YMnCuAs2 (I-4m2)

YMnCuAs2 was modelled from YMnNiP2 (I-4m2) by replacing Ni by Cu, then replacing P by As.

Method
PBEsol: plane-wave DFT (VASP), gave the structure
HSE06: hybrid DFT (VASP), at the PBEsol geometry

Computing times, on virtual CPUs of a shared Intel Xeon server
Method | k-points | One run
PBEsol (VASP) | 10×10×10 | not given
MS1 (VASP) | 10×10×10 | not given
r2SCAN (VASP) | 10×10×10 | not given
HSE06 (VASP) | 8×8×8 | not given
RPA@PBEsol (VASP) | n/a | not given
PBEsol+DMFT (w2dynamics) | 12×12×12 | 4.9 min on 8 CPUs
One run is the wall time to compute the 5-atom cell from scratch, at fixed geometry with those k-points, plus any analysis of its bands, orbitals and charges, which differs between methods. HSE06 (VASP) takes its exact exchange from every second k-point along each axis. The RPA's time for a cell covers about twenty starts of its program, on the primitive cell and several k-meshes, which count as one run. DMFT's k-points and times are for primitive cells, which can have fewer atoms, and one run covers its bands and all the iterations of its loop.

A machine-learned potential finds that this structure, once disturbed, distorts and gains at least 11 meV per atom. The formation energy's elemental references include antiferromagnetic fcc Mn. The anisotropy is the energy with the spins across an axis, as a mean over such directions, less that with them along it. Here that axis is the crystal's main axis of symmetry. It is the spin-orbit part alone, with no dipolar or shape energy, for a perfectly ordered crystal at 0 K, from the magnetic force theorem on a finer k-mesh than the one listed (in the first method, 17×17×17). In tests on 17 metals, PBEsol gave the measured sign for 16, but came within a factor of two for only 10. HSE06 tends to make a metal's bands too wide and its moments too large, so a GGA is often nearer to measurement. Bulk YMnCuAs2 was computed with parallel spins. At its relaxed geometry under PBEsol, the lower of two antiparallel starts ends about 30 meV per magnetic atom lower, so the moment, gap and stability given are not the ground state's.

Properties
Property | PBEsol | HSE06
Formation energy (eV/atom) | −0.571 | n/a
Spin moment per atom (μB) | 0.60 | 0.82
Volume per atom (Å³) | 16.92 | n/a
Magnetocrystalline anisotropy (positive for an easy axis), in meV/atom | −0.050 | n/a

It has no band gap in PBEsol. It has none in HSE06 either. The machine-learned potential SevenNet-0 disagrees on the volume per atom, giving 18.13 Å³. Dynamical mean-field theory (PBEsol+DMFT in w2dynamics; U = 6 eV and J = 0.76 eV on Mn d; a static U of 2 eV on As p) describes the paramagnet at 600 K. Such results depend on U and J, and some true Mott insulators stay metals. The paramagnet is a bad metal, in which d electrons of Mn scatter too strongly to form quasiparticles, so it has no mass enhancement. It has unscreened d moments of up to 2.9 μB.

Stability
At 0 K, the machine-learned potential SevenNet-0 finds it unstable against strain. The RPA's numerical error is about 5 meV per atom in a crystal with a clear gap and 15 in one without (40 in a magnetic metal), or at times three times that, so it doesn't resolve smaller differences. Its formation energies count from magnetic elements whose own energies can be 0.1 to 0.2 eV per atom off. In RPA@PBEsol (VASP), at the PBEsol geometry and so with some strain energy, this crystal's formation energy from the elements is −0.627 eV/atom.

Structure
The crystal is tetragonal (I-4m2). Its primitive cell in extended XYZ format, in Å:
5
Lattice="0 -3.8474 0 -3.8474 0 0 1.9237 -1.9237 -5.716" pbc="T T T"
As -1.924 -1.924 -1.389
As 0 -3.847 -4.327
Mn 0 -1.924 -2.858
Cu -1.924 -3.847 -2.858
Y 0 0 0